Cubic TaTcIrAl from first principles

The starting structure is a calculated one from the Open Quantum Materials Database.

Our DFT code relaxed the cell in r2SCAN, with our DFT code's soft PAW datasets, plane waves to 500 eV, Gaussian smearing of 0.1 eV. That geometry also served for TASK (VASP). A copy was also relaxed with PBEsol (our DFT code) and the machine-learned potential PET-OMat-S.

Computing times, on virtual CPUs of a shared AMD EPYC server
Method | k-points | One run
r2SCAN (our DFT code) | 11×11×11 | 27 s on 1 CPU
r2SCAN (VASP) | 11×11×11 | not given
PBEsol (our DFT code) | 11×11×11 | 17 s on 1 CPU
r2SCAN+SOC (our DFT code) | 11×11×11 | 40 s on 1 CPU
TASK (VASP) | 11×11×11 | not given
HSE06 (our DFT code) | 10×10×10 | 31 s on 8 CPUs
HSE12s (our DFT code) | 10×10×10 | 32 s on 8 CPUs
PET-OMat-S | n/a | under 1 s on 1 CPU
PBEsol+DMFT (w2dynamics) | 10×10×10 | not given
One run is the wall time to compute the 4-atom cell from scratch, at fixed geometry with those k-points, plus any analysis of its bands, orbitals and charges, which differs between methods. DMFT's k-points and times are for primitive cells, which can have fewer atoms, and one run covers its bands and all the iterations of its loop.

Spin-orbit coupling is left out of the properties listed below, though the crystal holds Ir. TASK is a meta-GGA for band gaps, whose exchange depends strongly on the kinetic energy density, with LDA correlation. The density of states is a broadened average over interpolated bands, and can be 20% or more from the value at the Fermi level itself.

The crystal is cubic (F-43m). Its primitive cell in POSCAR format:
TaTcIrAl
1.0
0 3.0985 3.0985
3.0985 0 3.0985
3.0985 3.0985 0
Al Tc Ta Ir
1 1 1 1
Direct
0.5 0.5 0.5
0.75 0.75 0.75
0 0 0
0.25 0.25 0.25

At 0 K, PBEsol finds no imaginary vibration at the zone centre.

Property | Method and value
Band gap (eV) | r2SCAN gives 0.00, PBEsol gives 0.00, TASK gives 0.11
Formation energy (eV/atom) | r2SCAN gives −0.825, PBEsol gives −0.698, PET-OMat-S gives −0.718
Volume per atom (Å³) | r2SCAN gives 14.87, PBEsol gives 14.70, PET-OMat-S gives 15.10
Bulk modulus (GPa) | PBEsol gives 266, PET-OMat-S gives 243
Density of states at E_F (states/eV per atom) | r2SCAN gives 0.03, PBEsol gives 0.05
Shear modulus (GPa) | PBEsol gives 137, PET-OMat-S gives 124
Debye temperature from elasticity (K) | PBEsol gives 423, PET-OMat-S gives 404
Highest phonon at Γ (cm⁻¹) | PBEsol gives 303, PET-OMat-S gives 293

It has no band gap in r2SCAN, and the states at the Fermi level are mainly Ta d and Tc d. Dynamical mean-field theory (PBEsol+DMFT in w2dynamics; U = 4.2 eV and J = 0.58 eV on Tc d) describes the paramagnet at 600 K. Such results depend on U and J. The paramagnet is a Fermi liquid. It has a mass enhancement of 1.0 and no large unscreened d moment.